Relaxed structures from a DFT study of F on O's site in BaTiO3 (R3m)

They can include metastable forms and reference structures, such as a clean host or a free molecule. Learned potentials proposed many of the starting structures, and made any amorphous part.

A periodic cell (Ba12FO35Ti12, charge +1), relaxed in r2SCAN:
60
Lattice="-5.6797 6.5584 -4.6628 2.8399 8.198 4.6628 5.6797 6.5584 -4.6628" pbc="T T T"
O -2.835 9.805 -6.903
O 2.85 9.814 -6.898
O -1.374 12.315 -6.898
O 1.432 12.297 -6.917
O 0.016 14.736 -6.902
O 1.429 17.214 -6.911
Ti -0.036 13.135 -5.882
Ba -0.01 6.585 -4.651
Ba -2.824 11.486 -4.666
O -2.833 6.519 -4.556
O 2.838 6.531 -4.57
O -4.252 9.009 -4.596
O -1.387 9.037 -4.573
O 1.403 9.039 -4.569
O 4.304 9.028 -4.556
O 0.009 11.458 -4.569
Ba 2.844 11.473 -4.633
O -1.433 13.948 -4.591
O 1.445 13.941 -4.574
O 4.237 13.943 -4.568
O 2.831 16.361 -4.572
Ti 0.002 9.834 -3.58
Ti 5.763 9.78 -3.628
Ti 2.829 14.743 -3.576
Ti -2.945 4.974 -3.492
Ba -0.012 3.281 -2.323
Ba -2.813 8.195 -2.317
Ba 2.833 8.203 -2.326
F 4.279 10.642 -2.258
Ba -0.036 13.132 -2.322
Ba 5.666 13.113 -2.322
Ba 2.835 18.027 -2.331
O -1.384 5.742 -2.236
O 1.407 5.748 -2.245
O 0.008 8.169 -2.232
O -1.45 10.68 -2.236
O 1.464 10.673 -2.23
O -2.849 13.089 -2.245
O 2.854 13.069 -2.23
O -1.397 15.587 -2.244
O 1.399 15.578 -2.248
O 4.286 15.588 -2.237
Ti -2.856 11.469 -1.254
Ti 0.006 16.38 -1.268
Ti 5.667 16.393 -1.253
Ti 0.002 6.549 -1.248
Ti 2.665 11.57 -1.093
Ba -0.039 9.834 0.012
Ba 5.672 9.839 0.01
Ba 8.497 14.739 -0.005
O 0.015 4.872 0.109
O 1.447 7.395 0.093
O 2.852 9.82 0.073
O -1.387 12.319 0.107
O 1.427 12.29 0.06
O 4.282 12.295 0.077
O 7.073 12.306 0.083
Ti 2.821 8.204 1.079
Ti 5.666 13.107 1.072
O 1.397 9.029 2.409

A periodic cell (Ba26FO77Ti26, charge +1), relaxed in r2SCAN:
130
Lattice="-2.8399 11.4772 -4.6628 -8.5196 -1.6396 -9.3255 -5.6797 6.5584 9.3255" pbc="T T T"
O -9.927 4.116 -11.539
O -9.976 9.048 -11.545
Ti -11.369 9.846 -10.562
Ba -8.535 8.202 -9.309
O -8.529 3.24 -9.194
O -9.979 5.754 -9.204
O -11.374 8.179 -9.213
O -12.815 10.686 -9.217
O -9.927 10.68 -9.215
O -7.13 10.676 -9.211
O -14.201 13.112 -9.23
Ti -8.442 1.591 -8.276
Ti -11.375 6.573 -8.232
Ti -8.534 11.478 -8.232
Ba -8.536 4.928 -6.974
Ba -11.371 9.845 -6.98
Ba -5.706 9.832 -6.969
O -8.532 0.002 -6.888
F -9.951 2.46 -6.886
O -7.109 2.465 -6.89
O -11.365 4.873 -6.86
O -5.7 4.89 -6.884
O -12.819 7.393 -6.875
O -9.933 7.397 -6.88
O -7.141 7.387 -6.883
O -8.533 9.815 -6.884
O -12.764 12.32 -6.883
O -9.97 12.318 -6.886
Ti -5.696 3.279 -5.903
Ti -8.534 8.201 -5.898
Ti -11.367 13.119 -5.898
Ti -11.55 3.384 -5.729
Ba -8.525 1.64 -4.63
O -5.694 1.617 -4.551
O -9.934 4.096 -4.569
O -7.139 4.109 -4.557
O -4.248 4.118 -4.55
O -8.536 6.528 -4.554
Ba -11.372 6.598 -4.639
Ba -5.692 6.562 -4.647
O -12.768 9.041 -4.554
O -9.974 9.037 -4.553
O -7.086 9.037 -4.551
O -4.291 9.038 -4.552
Ba -14.21 11.481 -4.646
O -11.369 11.457 -4.553
Ba -8.533 11.479 -4.646
O -5.684 11.458 -4.554
Ba -2.85 11.46 -4.639
O -15.602 13.955 -4.549
O -12.81 13.954 -4.549
O -9.918 13.958 -4.548
Ti -8.525 4.917 -3.573
Ti -2.85 4.93 -3.567
Ti -11.368 9.848 -3.568
Ti -5.69 9.84 -3.569
Ti -14.205 14.757 -3.568
Ba -11.368 3.275 -2.285
Ba -5.691 3.288 -2.315
Ba -14.207 8.22 -2.323
Ba -8.521 8.201 -2.32
Ba -2.851 8.204 -2.312
Ba -11.372 13.116 -2.317
Ba -5.698 13.12 -2.308
O -4.232 0.843 -2.212
O -8.531 3.255 -2.222
O -2.839 3.25 -2.209
O -12.757 5.746 -2.23
O -9.964 5.742 -2.235
O -7.083 5.753 -2.225
O -4.286 5.751 -2.21
O -11.364 8.169 -2.225
O -5.685 8.176 -2.219
O -12.814 10.674 -2.214
O -9.925 10.676 -2.224
O -7.13 10.682 -2.222
O -4.244 10.687 -2.219
O -14.213 13.094 -2.216
O -8.53 13.099 -2.22
O -12.762 15.591 -2.22
Ti -11.345 6.549 -1.258
Ti -2.871 1.659 -1.212
Ti -5.686 6.562 -1.239
Ti -14.21 11.485 -1.234
Ti -8.532 11.479 -1.239
Ba -8.52 4.921 0.013
Ba -2.851 4.93 0.037
Ba -5.69 9.844 0.013
Ba -11.355 9.851 0.007
Ba -8.564 14.74 0.032
O -4.278 2.476 0.111
O -1.392 2.476 0.127
O -11.363 4.894 0.109
O -5.685 4.896 0.121
O -12.786 7.376 0.085
O -9.923 7.392 0.104
O -7.136 7.397 0.11
O -4.25 7.396 0.12
O -8.529 9.818 0.108
O -12.772 12.312 0.114
O -9.98 12.314 0.112
O -7.086 12.325 0.109
O -11.376 14.734 0.113
Ti -5.696 3.281 1.097
Ti -8.532 8.204 1.089
Ti -11.38 13.116 1.097
Ti -5.692 13.121 1.092
Ba -5.726 6.585 2.34
Ba -8.535 11.483 2.347
O -7.127 4.118 2.449
O -8.532 6.534 2.446
Ba -11.351 6.551 2.356
O -9.988 9.034 2.437
O -7.093 9.042 2.446
O -5.691 11.46 2.436
O -9.929 13.955 2.446
O -7.133 13.959 2.438
O -8.525 16.374 2.439
O -4.225 4.12 2.463
Ti -8.539 4.916 3.427
Ti -5.698 9.857 3.421
Ti -8.533 14.756 3.428
Ba -8.55 8.213 4.675
O -4.279 5.744 4.756
O -7.077 5.76 4.788
O -5.691 8.161 4.785
O -7.133 10.673 4.778
O -8.529 13.096 4.775
Ti -5.781 6.611 5.831
O -7.108 7.387 7.097

A periodic cell (Ba12FO35Ti12, charge +1), relaxed in HSE06:
60
Lattice="-5.6797 6.5584 -4.6628 2.8399 8.198 4.6628 5.6797 6.5584 -4.6628" pbc="T T T"
O -2.834 9.793 -6.893
O 2.849 9.8 -6.881
O -1.357 12.326 -6.884
O 1.427 12.301 -6.909
O 0.017 14.722 -6.887
O 1.435 17.219 -6.892
Ti -0.028 13.137 -5.931
Ba -0.001 6.586 -4.665
Ba 2.838 11.474 -4.651
Ba 0.007 16.389 -4.661
O 2.836 6.51 -4.555
O -4.261 9.014 -4.581
O -1.376 9.038 -4.551
O 0.01 11.445 -4.553
O 1.459 13.946 -4.55
O -1.439 13.956 -4.58
O -2.834 6.502 -4.54
O 1.394 9.045 -4.546
O 4.319 9.034 -4.532
O 4.224 13.949 -4.545
O 2.834 16.351 -4.55
Ti 5.763 9.79 -3.657
Ti -0.003 9.84 -3.622
Ti 2.83 14.75 -3.614
Ti -2.952 4.978 -3.535
Ba 2.821 8.189 -2.351
Ba 5.676 13.13 -2.354
Ba -2.819 8.197 -2.33
Ba -0.045 13.126 -2.35
Ba 2.827 18.031 -2.341
O -1.374 5.748 -2.219
O 1.392 5.754 -2.224
O 0 8.153 -2.216
F 4.265 10.648 -2.227
O -1.463 10.68 -2.216
O 1.474 10.679 -2.201
O -2.847 13.07 -2.228
O 2.849 13.054 -2.201
O -1.377 15.589 -2.229
O 1.388 15.583 -2.223
O 4.298 15.601 -2.214
Ti -0.001 6.548 -1.285
Ti -2.86 11.467 -1.297
Ti 0.004 16.393 -1.302
Ti 5.677 16.398 -1.289
Ti 2.637 11.586 -1.108
Ba 2.856 4.928 -0.027
Ba -0.036 9.822 -0.005
Ba 8.489 14.743 -0.033
O 0.014 4.861 0.126
O 1.467 7.405 0.107
O 2.858 9.804 0.093
O -1.377 12.324 0.126
O 1.422 12.29 0.076
O 4.294 12.295 0.09
O 7.057 12.312 0.1
Ti 2.827 8.206 1.039
Ti 5.662 13.105 1.035
Ba 2.832 11.478 2.328
O 1.392 9.039 2.43

A periodic cell (Ba12FO35Ti12, net moment 1 μB), relaxed in HSE06:
60
Lattice="-5.6797 6.5584 -4.6628 2.8399 8.198 4.6628 5.6797 6.5584 -4.6628" pbc="T T T"
O -2.839 9.805 -6.887
O 2.863 9.802 -6.878
O -1.362 12.335 -6.893
O 1.425 12.306 -6.914
O -0.002 14.738 -6.892
O 1.413 17.213 -6.886
Ti -0.023 13.138 -5.924
Ba -0.001 6.596 -4.675
Ba -2.81 11.48 -4.67
Ba 2.846 11.472 -4.656
O 2.842 6.534 -4.553
O -4.268 9.016 -4.573
O -1.396 9.026 -4.564
O 1.398 9.034 -4.581
O -0.002 11.451 -4.594
O -1.431 13.944 -4.576
O 1.445 13.958 -4.596
O 4.241 13.954 -4.576
Ba 0.024 16.378 -4.634
O 2.831 16.385 -4.569
O -2.832 6.507 -4.542
O 4.316 9.035 -4.528
Ti 5.764 9.782 -3.642
Ti 0.069 9.879 -3.588
Ti 2.836 14.66 -3.572
Ba 0 3.273 -2.325
Ba -2.799 8.196 -2.323
Ba 2.815 8.192 -2.344
O 1.37 10.631 -2.314
Ba -0.018 13.115 -2.343
Ba 5.68 13.127 -2.346
O 2.824 13.178 -2.317
Ba 2.837 18.02 -2.341
O -1.372 5.736 -2.213
O 1.404 5.746 -2.217
O 0.007 8.126 -2.225
O -1.481 10.676 -2.233
F 4.23 10.666 -2.223
O -2.851 13.061 -2.214
O -1.376 15.59 -2.22
O 1.383 15.607 -2.238
O 4.322 15.61 -2.23
Ti 0.006 6.548 -1.275
Ti -2.857 11.423 -1.264
Ti 0.039 16.408 -1.275
Ti 5.678 16.396 -1.28
Ti 2.678 11.555 -1.057
Ba -0.041 9.822 -0.017
O 0.008 4.854 0.138
O 1.458 7.378 0.116
O 2.831 9.767 0.1
O -1.371 12.324 0.125
O 1.408 12.309 0.097
O 4.302 12.325 0.095
O 7.054 12.322 0.109
Ti 5.662 13.115 1.047
Ti 2.833 8.196 1.065
Ti -0.084 13.166 1.118
O 1.402 9.027 2.432
Ba 2.822 8.177 4.628

A periodic cell (Ba12FO35Ti12, charge +1), relaxed in DD-RSH-CAM:
60
Lattice="-5.6797 6.5584 -4.6628 2.8399 8.198 4.6628 5.6797 6.5584 -4.6628" pbc="T T T"
O -2.835 9.789 -6.894
O 2.849 9.794 -6.878
O -1.348 12.331 -6.882
O 1.428 12.301 -6.91
O 0.021 14.717 -6.887
O 1.439 17.218 -6.893
Ti -0.02 13.135 -5.938
Ba -0.002 6.588 -4.669
Ba 2.841 11.473 -4.652
Ba 0.004 16.389 -4.665
O 2.834 6.503 -4.553
O -4.261 9.016 -4.582
O -1.369 9.042 -4.551
O 0.012 11.441 -4.551
O -2.834 6.496 -4.538
O 1.39 9.048 -4.542
O 4.328 9.037 -4.527
O 1.462 13.949 -4.548
O 4.217 13.951 -4.54
O 2.831 16.345 -4.549
Ti 5.769 9.789 -3.659
Ti -0.003 9.841 -3.626
Ti 2.827 14.753 -3.617
Ba 2.824 8.189 -2.354
Ba -0.048 13.126 -2.352
Ba 5.674 13.131 -2.358
Ba -2.815 8.195 -2.334
Ba 2.827 18.032 -2.345
O -1.369 5.751 -2.215
O 1.388 5.757 -2.222
O 0 8.148 -2.214
O -1.47 10.681 -2.215
O 1.477 10.683 -2.195
F 4.259 10.651 -2.22
O 2.844 13.048 -2.195
O -2.85 13.062 -2.227
O -1.373 15.593 -2.228
O 1.381 15.587 -2.223
O 4.302 15.605 -2.212
Ti 0.001 6.55 -1.288
Ti -2.862 11.466 -1.302
Ti 0.002 16.396 -1.305
Ti 5.677 16.397 -1.293
Ti 2.636 11.586 -1.107
Ba 2.858 4.931 -0.033
Ba -0.039 9.821 -0.007
O 0.016 4.854 0.13
O 1.472 7.409 0.109
O 4.237 7.402 0.083
O 2.854 9.8 0.097
O -1.373 12.326 0.131
O 1.421 12.29 0.077
O 4.294 12.299 0.094
O 7.048 12.313 0.1
Ti 2.83 8.206 1.034
Ti 5.66 13.105 1.031
Ti -0.107 13.174 1.123
Ba 2.831 11.478 2.328
O 1.387 9.04 2.432
Ba 2.809 8.182 4.625

A periodic cell (Ba12FO35Ti12, net moment 1 μB), relaxed in DD-RSH-CAM:
60
Lattice="-5.6797 6.5584 -4.6628 2.8399 8.198 4.6628 5.6797 6.5584 -4.6628" pbc="T T T"
O -2.837 9.801 -6.886
O 2.861 9.796 -6.874
O -1.354 12.339 -6.888
O 1.419 12.312 -6.909
O 0.003 14.733 -6.89
O 1.413 17.213 -6.886
Ti -0.016 13.137 -5.933
Ba -0.002 6.599 -4.682
Ba -2.805 11.479 -4.675
Ba 2.847 11.471 -4.66
O -4.266 9.016 -4.575
O -1.387 9.026 -4.566
O 1.394 9.035 -4.581
O 0 11.443 -4.595
O -1.441 13.948 -4.567
O 1.45 13.962 -4.598
O 4.234 13.956 -4.577
Ba 0.021 16.38 -4.638
O 2.832 16.386 -4.575
O -2.831 6.499 -4.536
O 2.842 6.527 -4.546
O 4.325 9.039 -4.52
Ti 5.774 9.778 -3.642
Ti 0.073 9.883 -3.597
Ti 2.831 14.663 -3.585
Ba -0.021 13.116 -2.351
Ba 2.835 18.019 -2.353
Ba 0.002 3.27 -2.326
Ba -2.796 8.197 -2.331
Ba 2.819 8.19 -2.343
O 1.353 10.622 -2.324
Ba 5.68 13.128 -2.344
O 2.823 13.198 -2.331
O -1.367 5.737 -2.209
O 1.402 5.749 -2.214
O 0.008 8.115 -2.222
O -1.493 10.679 -2.228
F 4.218 10.672 -2.22
O -2.853 13.052 -2.209
O -1.367 15.595 -2.215
O 1.38 15.611 -2.239
O 4.327 15.614 -2.228
Ti 0.005 6.546 -1.279
Ti -2.865 11.42 -1.266
Ti 0.041 16.411 -1.277
Ti 5.676 16.397 -1.283
Ti 2.68 11.557 -1.06
Ba -0.041 9.816 -0.021
O 0.008 4.846 0.144
O 1.464 7.379 0.122
O 2.828 9.756 0.113
O -1.366 12.326 0.13
O 1.397 12.314 0.104
O 4.307 12.337 0.108
O 7.045 12.326 0.112
Ti 5.664 13.119 1.049
Ti 2.831 8.189 1.067
Ti -0.079 13.162 1.112
O 1.394 9.03 2.44
Ba 2.825 8.173 4.62
